Trigonal Zn2HfGeO6 from first principles

This crystal was built from Zn2HfSnO6 (R3; itself made from ZnSnO3 by substitution) by replacing Sn by Ge.

Structure relaxed by PBEsol in the program GPAW. Also run on that structure: the hybrid PBE0@PBE (GPAW) and revPBE (VASP). Relaxed separately: the machine-learned potential SevenNet-0.

Computing times, on virtual CPUs of a shared server
Method | k-points | One run
PBEsol (GPAW) | 6×6×6 | 2.6 min on 6 CPUs
revPBE (VASP) | 6×6×6 | not given
PBE0@PBE (GPAW) | 3×3×3 | 2.4 min on 2 CPUs
SevenNet-0 | n/a | under 1 s on 1 CPU
One run is the wall time to compute the 10-atom cell from scratch, at fixed geometry with those k-points, plus any analysis of its bands, orbitals and charges, which differs between methods.

data_Zn2HfGeO6
_symmetry_space_group_name_H-M 'R3'
_symmetry_Int_Tables_number 146
_cell_length_a 5.145
_cell_length_b 5.145
_cell_length_c 13.787
_cell_angle_alpha 90
_cell_angle_beta 90
_cell_angle_gamma 120
loop_
_atom_site_label
_atom_site_fract_x
_atom_site_fract_y
_atom_site_fract_z
O1 0.0394 0.3359 0.0972
O2 0.0311 0.6483 0.2569
Zn1 0 0 0.7251
Zn2 0 0 0.2144
Ge1 0 0 0.5028
Hf1 0 0 0.9984

Hf has 6 O at 2.04 to 2.13 Å; Zn has 6 O at 1.98 to 2.40 Å; Ge has 6 O at 1.90 to 1.93 Å.

At 0 K, SevenNet-0 finds no imaginary vibration in a supercell of 80 atoms.

Property | Method and value
Band gap (eV) | PBEsol gives 3.00, PBE0@PBE gives 5.72, revPBE gives 3.14
Formation energy (eV/atom) | PBEsol gives −2.125, SevenNet-0 gives −2.097
Volume per atom (Å³) | PBEsol gives 10.53, SevenNet-0 gives 10.85
Bulk modulus (GPa) | SevenNet-0 gives 196
Harmonic-mean electron mass (m_e) | revPBE gives 0.311
Harmonic-mean hole mass (m_e) | revPBE gives 3.48

In PBEsol the gap is direct; the valence edge is mainly O p and Zn d; the conduction edge is mainly O s and Zn s.